Computed properties of Sr3Zn2Ga (P-3m1)

Sr3Zn2Ga was built from Ca3Zn2Ga (P-3m1) by replacing Ca by Sr.

Method
VASP relaxed the cell in r2SCAN, with PBE PAW potentials (Zn, Ga_d, Sr_sv), a 450 eV cutoff, Gaussian smearing of 0.1 eV. That geometry also served for TM (VASP). A copy was also relaxed with PBEsol (VASP) and the machine-learned potential MACE-MPA-0.

Computing times, on virtual CPUs of a shared Intel Xeon server
Method | k-points | One run
r2SCAN (VASP) | 7×7×3 | not given
r2SCAN (GPAW) | 7×7×3 | 41 min on 8 CPUs
PBEsol (VASP) | 7×7×3 | not given
TM (VASP) | 7×7×3 | not given
MACE-MPA-0 | n/a | under 1 s on 1 CPU
One run is the wall time to compute the 12-atom cell from scratch, at fixed geometry with those k-points, plus any analysis of its bands, orbitals and charges, which differs between methods.

TM is Tao and Mo's meta-GGA, which comes from an expansion of the density matrix. The density of states is a broadened average over interpolated bands, and can be 20% or more from the value at the Fermi level itself.

Structure
The crystal is trigonal (P-3m1). Its primitive cell in fractional coordinates:
a, b, c = 5.481, 5.481, 13.469 Å; α, β, γ = 90°, 90°, 120°
Sr 0 0 0.2477
Sr 0 0 0.7523
Sr 0.3333 0.6667 0.0819
Sr 0.6667 0.3333 0.9181
Sr 0.3333 0.6667 0.5846
Sr 0.6667 0.3333 0.4154
Zn 0 0 0
Zn 0 0 0.5
Zn 0.3333 0.6667 0.3293
Zn 0.6667 0.3333 0.6707
Ga 0.3333 0.6667 0.83
Ga 0.6667 0.3333 0.17

Stability
At 0 K, MACE-MPA-0 finds no imaginary vibration in a supercell of 48 atoms.

Properties
Property | Method and value
Formation energy (eV/atom) | r2SCAN gives −0.256, PBEsol gives −0.223, MACE-MPA-0 gives −0.259
Volume per atom (Å³) | r2SCAN gives 29.20, PBEsol gives 28.01, MACE-MPA-0 gives 30.22
Bulk modulus (GPa) | MACE-MPA-0 gives 28
Density of states within 0.4 eV of E_F (states/eV per atom) | r2SCAN gives 0.62, PBEsol gives 0.64, TM gives 0.67

It has no band gap in r2SCAN, and the states at the Fermi level are mainly Zn p, Sr d and Ga p.